Relaxed structures: MgS

The amount of Sb in MgS was varied, by putting it in place of one S atom (site 3 of 4) in cells of 64 and 16 atoms. In each cell the atoms and the lattice relaxed.

Sb substituting for S (site 3 of 4) in MgS (P63mc), 3.12% Sb, spin-polarized, relaxed in PBEsol (VASP):
{"group": "P3m1", "cell": {"a": 8.015, "c": 26.266}, "sites": [["Mg", "1a", 0, 0, 0.1087], ["Mg", "1a", 0, 0, 0.3748], ["Mg", "1a", 0, 0, 0.7505], ["Mg", "1b", "1/3", "2/3", 0.5021], ["Mg", "1b", "1/3", "2/3", 0.9995], ["Mg", "1c", "2/3", "1/3", 0.2525], ["Mg", "1c", "2/3", "1/3", 0.6256], ["Mg", "1c", "2/3", "1/3", 0.8702], ["Mg", "3d", 0.0001, 0.5001, 0.1243], ["Mg", "3d", 0.0008, 0.5004, 0.7495], ["Mg", "3d", 0.1666, 0.3332, 0.6259], ["Mg", "3d", 0.167, 0.334, 0.8736], ["Mg", "3d", 0.1777, 0.3554, 0.2562], ["Mg", "3d", 0.3309, 0.1654, 0.502], ["Mg", "3d", 0.3388, 0.1694, 0.9958], ["Mg", "3d", 0.5013, 0.0026, 0.3792], ["S", "1a", 0, 0, 0.4691], ["S", "1a", 0, 0, 0.8436], ["S", "1b", "1/3", "2/3", 0.0935], ["S", "1b", "1/3", "2/3", 0.5953], ["S", "1c", "2/3", "1/3", 0.3462], ["S", "1c", "2/3", "1/3", 0.719], ["S", "1c", "2/3", "1/3", 0.9628], ["S", "3d", 0.002, 0.501, 0.8424], ["S", "3d", 0.1663, 0.3326, 0.7191], ["S", "3d", 0.1672, 0.3344, 0.9671], ["S", "3d", 0.1695, 0.339, 0.3487], ["S", "3d", 0.3328, 0.1664, 0.5951], ["S", "3d", 0.3442, 0.1721, 0.0887], ["S", "3d", 0.5005, 0.001, 0.472], ["S", "3d", 0.501, 0.0019, 0.2193], ["Sb", "1a", 0, 0, 0.2116]]}
